Relaxed structures: SrRuO3

In SrRuO3, a fraction x of the Ru atoms was replaced by Ti. Every composition used one cell of 10 atoms with 2 of these sites, and the atoms and the lattice relaxed.

SrRuO3 (I4/mcm), spin-polarized, unstable to distortion according to a learned potential, relaxed in SCAN (VASP):
{"group": "I4/mcm", "cell": {"a": 5.514, "c": 7.972}, "sites": [["O", "4a", 0, 0, 0.25], ["O", "8h", 0.2071, 0.2929, 0.5], ["Ru", "4c", 0, 0, 0], ["Sr", "4b", 0, 0.5, 0.25]]}

Sr2TiRuO6 (I4/m), spin-polarized, relaxed in SCAN (VASP):
{"group": "I4/m", "cell": {"a": 5.53, "c": 7.838}, "sites": [["O", "4e", 0, 0, 0.2486], ["O", "8h", 0.2326, 0.7353, 0], ["Ru", "2b", 0, 0, 0.5], ["Sr", "4d", 0, 0.5, 0.25], ["Ti", "2a", 0, 0, 0]]}

SrTiO3 (I4/mcm), relaxed in SCAN (VASP):
{"group": "I4/mcm", "cell": {"a": 5.519, "c": 7.821}, "sites": [["O", "4a", 0, 0, 0.25], ["O", "8h", 0.2359, 0.2641, 0.5], ["Sr", "4b", 0, 0.5, 0.25], ["Ti", "4c", 0, 0, 0]]}
